Computed properties of Ti4Co3IrAs4 (P-43m)

Ti4Co3IrAs4 was modelled from TiIrAs (F-43m) by replacing 75% of the Ir by Co in an ordered pattern.

The geometry is from HSE06 (VASP, 450 eV cutoff) under symmetry constraints. Values from r2SCAN (VASP) follow a separate relaxation.

Computing times, on virtual CPUs of a shared Intel Xeon server
Method | k-points | One run
HSE06 (VASP) | 2×2×2 | 8 min on 4 CPUs
r2SCAN (VASP) | 5×5×5 | 5.2 min on 1 CPU
r2SCAN+rVV10 (VASP) | 5×5×5 | 6.2 min on 1 CPU
One run is the wall time to compute the 12-atom cell from scratch, at fixed geometry with those k-points, plus any analysis of its bands, orbitals and charges, which differs between methods. Semilocal runs correct the energies, forces and stresses of HSE06 (VASP) for a coarse k-mesh, and a single run's time leaves them out.

The properties listed below are for a state with no moment on Co. Spin-orbit coupling is left out of the properties listed below, though the crystal holds Ir. The HSE06 k-mesh is coarse, which can put its gap about 0.1 eV off.

The crystal is cubic (P-43m). Its primitive cell in JSON:
{"lattice_angstrom": [[0.0, 0.0, 5.6237], [5.6237, 0.0, 0.0], [0.0, 5.6237, 0.0]], "species": ["Ti", "Ti", "Ti", "Ti", "As", "As", "As", "As", "Co", "Co", "Co", "Ir"], "fractional": [[0.992, 0.992, 0.008], [0.992, 0.508, 0.492], [0.508, 0.992, 0.492], [0.508, 0.508, 0.008], [0.5063, 0.5063, 0.4937], [0.5063, 0.9937, 0.0063], [0.9937, 0.5063, 0.0063], [0.9937, 0.9937, 0.4937], [0.75, 0.75, 0.75], [0.75, 0.25, 0.25], [0.25, 0.75, 0.25], [0.25, 0.25, 0.75]]}

At 0 K, PBEsol in the program VASP finds no imaginary vibration at the zone centre. Its HSE06 energy of mixing from TiIrAs and TiCoAs in the F-43m structure is +25 meV/atom.

Band gap (eV): HSE06 gives 1.37, r2SCAN gives 1.06
Formation energy (eV/atom): HSE06 gives −0.879, r2SCAN gives −0.889
Volume per atom (Å³): HSE06 gives 14.82, r2SCAN gives 15.12
Bulk modulus (GPa): HSE06 gives 190, r2SCAN gives 179

In HSE06 the gap is direct in this ordered cell; the valence edge is mainly Ti d; the conduction edge is mainly Co d and Ti d.